Computed properties of SrRuZn (P-6m2)

SrRuZn was modelled from SrRhZn (P-6m2) by replacing Rh by Ru.

How was it computed?
We optimised the atoms and lattice with plane-wave r2SCAN in our DFT code, keeping the symmetry. For comparison we relaxed it with the hybrid HSE06 (our DFT code).

Computing times, on virtual CPUs of a shared Intel Xeon server
Method | k-points | One run
r2SCAN (our DFT code) | 11×11×9 | 64 s on 1 CPU
mBEEF (VASP) | 11×11×9 | not given
MS2 (GPAW) | 11×11×9 | not given
HSE06 (our DFT code) | 9×9×7 | 81 s on 4 CPUs
HSEsol (our DFT code) | 9×9×7 | 2 min on 2 CPUs
PBEsol+DMFT (w2dynamics) | 18×18×14 | not given
One run is the wall time to compute the 3-atom cell from scratch, at fixed geometry with those k-points, plus any analysis of its bands, orbitals and charges, which differs between methods. DMFT's k-points and times are for primitive cells, which can have fewer atoms, and one run covers its bands and all the iterations of its loop.

The plasma energy is the unscreened one, from the bands' slopes on the Fermi surface, which was sampled on a fine grid of its own, and not on the k-mesh. It is not the plasmon's energy, which is shifted by transitions between bands. Among metals that have been measured, Drude fits to optical data mostly come within 10% of such values for simple and noble metals. They are up to about 40% lower for transition metals and their compounds, and lower still for strongly correlated ones. The mean over directions is a root mean square. The resistivity is only the part that phonons cause in a perfect, ordered crystal, by the Boltzmann equation with harmonic phonons and no thermal expansion. In tests, half of 74 compounds measured 1.1 to 2 times r2SCAN's value, or 1.2 to 2.1 times PBEsol's, in part from their defects. A quarter measured more, carbides often several times as much, and a few about a third less than was computed. The mean over directions is the inverse of the mean conductivity, and is near a polycrystal's value. HSE06 tends to make a metal's bands too wide and its moments too large, so a GGA is often nearer to measurement.

What does the calculation predict?
Property | r2SCAN | HSE06
Formation energy (eV/atom) | 0.202 | 0.266
Volume per atom (Å³) | 22.85 | 22.61
Resistivity from phonons at 300 K (mean over directions), in μΩ cm | 23.88 | n/a
Drude plasma energy (mean over directions), in eV | 3.57 | n/a

It has no band gap in r2SCAN, and the states at the Fermi level are mainly Ru d. It has none in HSE06 or HSEsol either. With a finer grid through the Fermi surface, r2SCAN gives a Drude plasma energy (mean over directions) of 3.69 eV. Local-orbital vdW-DF in the program SIESTA disagrees on the formation energy, giving 0.006 eV/atom. Dynamical mean-field theory (PBEsol+DMFT in w2dynamics; U = 4.7 eV and J = 0.62 eV on Ru d) describes the paramagnet at 600 K. Such results depend on U and J. The paramagnet is a Fermi liquid. It has a mass enhancement of 1.4 and no large unscreened d moment.

What is known of its stability?
At 0 K, r2SCAN finds no imaginary vibration in a supercell of 144 atoms. In r2SCAN it is unstable against its elements.

Where are the atoms?
The crystal is hexagonal (P-6m2). Its primitive cell in JSON:
{"lattice_angstrom": [[4.2663, 0.0, 0.0], [-2.1331, 3.6947, 0.0], [0.0, 0.0, 4.3481]], "species": ["Zn", "Sr", "Ru"], "fractional": [[0.6667, 0.3333, 0.5], [0.0, 0.0, 0.0], [0.3333, 0.6667, 0.5]]}